Computed properties of LuBiGa2O6 (P4/mmm)

This crystal was modelled from LaYAl2O6 (P4/mmm; itself made from LaAlO3 by substitution) by replacing La by Lu, then replacing Y by Bi, then replacing Al by Ga.

We optimised the atoms and lattice with plane-wave PBEsol in VASP, keeping the symmetry. We then ran the hybrid HSE06@PBE (GPAW) and r2SCAN (GPAW) on the result. For comparison we relaxed it with the machine-learned potential MACE-MPA-0.

Computing times, on virtual CPUs of a shared server
Method | k-points | One run
PBEsol (VASP) | 7×7×3 | not given
r2SCAN (GPAW) | 7×7×3 | 7.2 min on 2 CPUs
HSE06@PBE (GPAW) | 4×4×2 | 6.5 min on 2 CPUs
MACE-MPA-0 | n/a | under 1 s on 1 CPU
One run is the wall time to compute the 10-atom cell from scratch, at fixed geometry with those k-points, plus any analysis of its bands, orbitals and charges, which differs between methods.

A machine-learned potential finds that this structure, once disturbed, distorts and gains at least 286 meV per atom. Spin-orbit coupling is left out of the properties listed below, though the crystal holds Bi.

data_LuBiGa2O6
_symmetry_space_group_name_H-M 'P4/mmm'
_symmetry_Int_Tables_number 123
_cell_length_a 3.813
_cell_length_b 3.813
_cell_length_c 7.633
_cell_angle_alpha 90
_cell_angle_beta 90
_cell_angle_gamma 90
loop_
_atom_site_label
_atom_site_fract_x
_atom_site_fract_y
_atom_site_fract_z
O1 0 0.5 0.2405
O2 0 0 0
O3 0 0 0.5
Ga1 0 0 0.2469
Bi1 0.5 0.5 0.5
Lu1 0.5 0.5 0

Ga has 6 O at 1.88 to 1.93 Å.

At 0 K, PBEsol finds it unstable, with imaginary vibration at the zone centre (down to 190i cm⁻¹).

Property | Method and value
Band gap (eV) | PBEsol gives 1.99, HSE06@PBE gives 3.57, r2SCAN gives 2.57
Formation energy (eV/atom) | PBEsol gives −1.941, MACE-MPA-0 gives −1.994
Volume per atom (Å³) | PBEsol gives 11.10, MACE-MPA-0 gives 11.47
Bulk modulus (GPa) | PBEsol gives 197
Harmonic-mean electron mass (m_e) | PBEsol gives 0.320, r2SCAN gives 0.359
Shear modulus (GPa) | PBEsol gives 99
Debye temperature from elasticity (K) | PBEsol gives 487

In PBEsol the gap is indirect; the valence edge is mainly O p.